Tetragonal CaMn2Pb2 from first principles

This crystal was modelled from CaMn2Ge2 (I4/mmm) by replacing Ge by Pb.

The geometry is from PBE (VASP, 500 eV cutoff) under symmetry constraints.

Computing times, on virtual CPUs of a shared server
Method | k-points | One run
PBE (VASP) | 9×9×9 | 2.9 min on 2 CPUs
One run is the wall time to compute the 5-atom cell from scratch, at fixed geometry with those k-points, plus any analysis of its bands, orbitals and charges, which differs between methods.

The density of states is a broadened average over interpolated bands, and can be 20% or more from the value at the Fermi level itself. The formation energy's elemental references include antiferromagnetic fcc Mn. Bulk CaMn2Pb2 was computed with parallel spins. At its relaxed geometry under PBE, the lower of two antiparallel starts ends about 125 meV per magnetic atom lower, so the moment, gap and stability given are not the ground state's.

The crystal is tetragonal (I4/mmm). Its primitive cell in extended XYZ format, in Å:
5
Lattice="0 -4.5047 0 -4.5047 0 0 2.2524 -2.2524 -6.2617" pbc="T T T"
Ca 0 0 0
Mn 0 -2.252 -3.131
Mn -2.252 -4.505 -3.131
Pb -2.252 -2.252 -1.54
Pb 0 -4.505 -4.721

Property | PBE
Formation energy (eV/atom) | 0.157
Spin moment per atom (μB) | 1.46
Volume per atom (Å³) | 25.41
Density of states at E_F (states/eV per atom) | 0.82

It has no band gap in PBE, and the states at the Fermi level are mainly Mn d. The machine-learned potential MACE-MPA-0 has no result, as it relaxes the crystal to another structure.

In PBE it is unstable against its elements.